Computed properties of ZrTiCu (Imma)

This crystal was derived from ZrTiIr (Imma) by replacing Ir by Cu.

Method
r2SCAN: meta-GGA DFT (our DFT code), gave the structure
PBEsol: plane-wave DFT (our DFT code), relaxed for itself

Computing times, on virtual CPUs of a shared AMD EPYC server
Method | k-points | One run
r2SCAN (our DFT code) | 10×10×10 | 70 s on 1 CPU
PBEsol (our DFT code) | 10×10×10 | 56 s on 1 CPU
OFR2 (VASP) | 10×10×10 | not given
revTPSS (VASP) | 10×10×10 | not given
HSE06 (our DFT code) | 8×8×8 | 1.9 min on 8 CPUs
HISS (our DFT code) | 8×8×8 | 1.7 min on 8 CPUs
PBEsol+DMFT (w2dynamics) | 8×8×8 | not given
One run is the wall time to compute the 6-atom cell from scratch, at fixed geometry with those k-points, plus any analysis of its bands, orbitals and charges, which differs between methods. DMFT's k-points and times are for primitive cells, which can have fewer atoms, and one run covers its bands and all the iterations of its loop.

The plasma energy is the unscreened one, from the bands' slopes on the Fermi surface, which was sampled on a fine grid of its own, and not on the k-mesh. It is not the plasmon's energy, which is shifted by transitions between bands. Among metals that have been measured, Drude fits to optical data mostly come within 10% of such values for simple and noble metals. They are up to about 40% lower for transition metals and their compounds, and lower still for strongly correlated ones. The mean over directions is a root mean square. The product ρλ of resistivity and mean free path follows from the Fermi surface alone, which was sampled on a fine grid of its own, and not on the k-mesh. It assumes one mean free path λ for all electrons, and gives neither ρ nor λ by itself. The smaller it is, the less resistivity a thin film's or wire's surfaces add. As a guide to real films it is rough: among metals that have been measured, fits to resistivity against thickness match it for some, and are larger for most, at times tenfold. The mean over directions is a harmonic one.

Properties
Property | Method and value
Formation energy (eV/atom) | r2SCAN gives −0.024, PBEsol gives −0.047
Volume per atom (Å³) | r2SCAN gives 17.18, PBEsol gives 16.59
Drude plasma energy (mean over directions), in eV | r2SCAN gives 3.39, PBEsol gives 3.61
Resistivity times mean free path, ρλ (mean over directions), in 10⁻¹⁶ Ω m² | r2SCAN gives 11.0, PBEsol gives 8.9

It has no band gap in r2SCAN, and the states at the Fermi level are mainly Ti d and Zr d. It has none in HSE06 or HISS either. Dynamical mean-field theory (PBEsol+DMFT in w2dynamics; U = 3.7 eV and J = 0.57 eV on Ti d) describes the paramagnet at 600 K. Such results depend on U and J. The paramagnet is a Fermi liquid. It has a mass enhancement of 1.2 and no large unscreened d moment.

Stability
At 0 K, PBEsol finds it unstable, with imaginary vibration at the zone centre (down to 80i cm⁻¹).

Structure
The crystal is orthorhombic, Imma (No. 74), with a = 5.313 Å, b = 5.317 Å, c = 7.300 Å. Its sites are Ti 4a (0, 0, 0); Zr 4e (0, 1/4, 0.376); Cu 4d (1/4, 1/4, 3/4).